Monoclinic Al3AsSb2 from first principles

This crystal was built from In3AsSb2 (Imm2; itself made from InSb by substitution) by replacing In by Al, then rearranging the As and Sb atoms into a pattern of space group Cm.

r2SCAN: meta-GGA DFT (VASP), gave the structure
HSE06@PBE: hybrid DFT (GPAW), at the r2SCAN geometry
PBEsol: plane-wave DFT (VASP), relaxed for itself

Computing times, on virtual CPUs of a shared server
Method | k-points | One run
r2SCAN (VASP) | 4×4×4 | not given
r2SCAN (GPAW) | 4×4×4 | 8.7 min on 8 CPUs
PBEsol (VASP) | 4×4×4 | not given
SCAN (VASP) | 4×4×4 | not given
HSE06@PBE (GPAW) | 2×2×2 | 2.5 min on 2 CPUs
One run is the wall time to compute the 12-atom cell from scratch, at fixed geometry with those k-points, plus any analysis of its bands, orbitals and charges, which differs between methods.

The crystal is monoclinic (Cm). Its primitive cell in extended XYZ format, in Å:
12
Lattice="-4.2589 0.0023 6.013 4.2533 -0.0023 6.009 2.1302 6.3767 3.0045" pbc="T T T"
As -0.011 0.012 10.506
As -0.009 4.24 10.506
Sb 2.132 6.338 7.485
Sb 0.005 4.291 4.48
Sb 2.14 2.125 7.501
Sb -2.134 2.127 7.506
Al 2.022 4.244 9.075
Al -2.033 4.378 9.004
Al 0.095 6.253 12.009
Al 2.019 0.006 9.075
Al -0.013 2.126 11.873
Al 0.014 2.126 5.975

Property | Method and value
Band gap (eV) | r2SCAN gives 1.20, HSE06@PBE gives 1.41, PBEsol gives 0.73
Formation energy (eV/atom) | r2SCAN gives −0.352, PBEsol gives −0.194
Volume per atom (Å³) | r2SCAN gives 27.19, PBEsol gives 27.07
Harmonic-mean electron mass (m_e) | r2SCAN gives 0.136, PBEsol gives 0.104
Harmonic-mean hole mass (m_e) | r2SCAN gives 0.22, PBEsol gives 0.19

In r2SCAN the gap is direct in this ordered cell; the valence edge is mainly Sb p; the conduction edge is mainly Al s and As s.

At 0 K, the machine-learned potential PET-OMat-S finds no imaginary vibration at the zone centre. In r2SCAN another ordering, of space group Cc, lies 11 meV/atom lower.